Relaxed structures: Mg2RuH6

In Mg2RuH6, every Mg atom was replaced by Be or Ba. Each began in the structure of Mg2RuH6, and the atoms and the lattice relaxed within its symmetry.

Mg2RuH6 (Fm-3m), relaxed in r2SCAN (our DFT code):
{"group": "Fm-3m", "cell": {"a": 6.606}, "sites": [["H", "24e", 0, 0, 0.2524], ["Mg", "8c", 0.25, 0.25, 0.25], ["Ru", "4a", 0, 0, 0]]}

Mg2RuH6 (Fm-3m), relaxed in BLYP (our DFT code):
{"group": "Fm-3m", "cell": {"a": 6.713}, "sites": [["H", "24e", 0, 0, 0.2508], ["Mg", "8c", 0.25, 0.25, 0.25], ["Ru", "4a", 0, 0, 0]]}

Mg2RuH6 (Fm-3m), relaxed in r2SCAN+D3(BJ) (our DFT code):
{"group": "Fm-3m", "cell": {"a": 6.559}, "sites": [["H", "24e", 0, 0, 0.2539], ["Mg", "8c", 0.25, 0.25, 0.25], ["Ru", "4a", 0, 0, 0]]}

Be2RuH6 (Fm-3m), unstable to distortion according to a learned potential, relaxed in PBEsol (Quantum ESPRESSO):
{"group": "Fm-3m", "cell": {"a": 5.98}, "sites": [["Be", "8c", 0.25, 0.25, 0.25], ["H", "24e", 0, 0, 0.2739], ["Ru", "4a", 0, 0, 0]]}

Be2RuH6 (Fm-3m), unstable to distortion according to a learned potential, relaxed in BLYP (our DFT code):
{"group": "Fm-3m", "cell": {"a": 6.125}, "sites": [["Be", "8c", 0.25, 0.25, 0.25], ["H", "24e", 0, 0, 0.2683], ["Ru", "4a", 0, 0, 0]]}

Be2RuH6 (Fm-3m), unstable to distortion according to a learned potential, relaxed in r2SCAN+D3(BJ) (our DFT code):
{"group": "Fm-3m", "cell": {"a": 5.997}, "sites": [["Be", "8c", 0.25, 0.25, 0.25], ["H", "24e", 0, 0, 0.2711], ["Ru", "4a", 0, 0, 0]]}

Ba2RuH6 (Fm-3m), relaxed in PBEsol (Quantum ESPRESSO):
{"group": "Fm-3m", "cell": {"a": 7.949}, "sites": [["Ba", "8c", 0.25, 0.25, 0.25], ["H", "24e", 0, 0, 0.2166], ["Ru", "4a", 0, 0, 0]]}
